In4Ga2Sb3As3 (P-4m2)

This crystal was built from In2GaSb3 (I-4m2; itself made from In2GaAs3 by substitution) by making a 1 + 1 superlattice of Sb and As (100) planes ({110} on the underlying cubic axes).

How was it computed?
Structure relaxed by r2SCAN in the program VASP. Also run on that structure: the hybrid PBE0 (VASP). Relaxed separately: PBE (VASP) and the machine-learned potential PET-OMat-S.

Computing times, on virtual CPUs of a shared server
Method | k-points | One run
r2SCAN (VASP) | 6×6×1 | not given
r2SCAN (GPAW) | 6×6×1 | 11 min on 8 CPUs
PBE (VASP) | 6×6×1 | not given
SCAN (GPAW) | 6×6×1 | 13 min on 8 CPUs
PBE0 (VASP) | 3×3×1 | not given
PET-OMat-S | n/a | under 1 s on 1 CPU
One run is the wall time to compute the 12-atom cell from scratch, at fixed geometry with those k-points, plus any analysis of its bands, orbitals and charges, which differs between methods.

A review of the runs doubts the band gap from PBE0 (VASP), as the run may have ended in a false, metastable or unconverged electronic or spin state.

What does the calculation predict?
Property | Method and value
Band gap (eV) | r2SCAN gives 0.00, PBE0 gives 0.44, PBE gives 0.00
Formation energy (eV/atom) | r2SCAN gives −0.278, PBE gives −0.165, PET-OMat-S gives −0.161
Volume per atom (Å³) | r2SCAN gives 29.76, PBE gives 30.91, PET-OMat-S gives 30.91
Bulk modulus (GPa) | PET-OMat-S gives 44

It has no band gap in r2SCAN.

What is known of its stability?
At 0 K, PET-OMat-S finds no imaginary vibration in a supercell of 48 atoms.

Where are the atoms?
Tetragonal, P-4m2 (No. 115), with a = 4.375 Å, c = 18.659 Å
Ga 2g (0, 1/2, 0.2448)
In 2g (1/2, 0, 0.4189), 2g (1/2, 0, 0.0928)
As 1c (1/2, 1/2, 1/2), 2f (1/2, 1/2, 0.1745)
Sb 1a (0, 0, 0), 2e (0, 0, 0.3255)

In has 2 As at 2.66 to 2.67 and 2 Sb at 2.79 to 2.80 Å; Ga has 2 As at 2.55 and 2 Sb at 2.66 Å.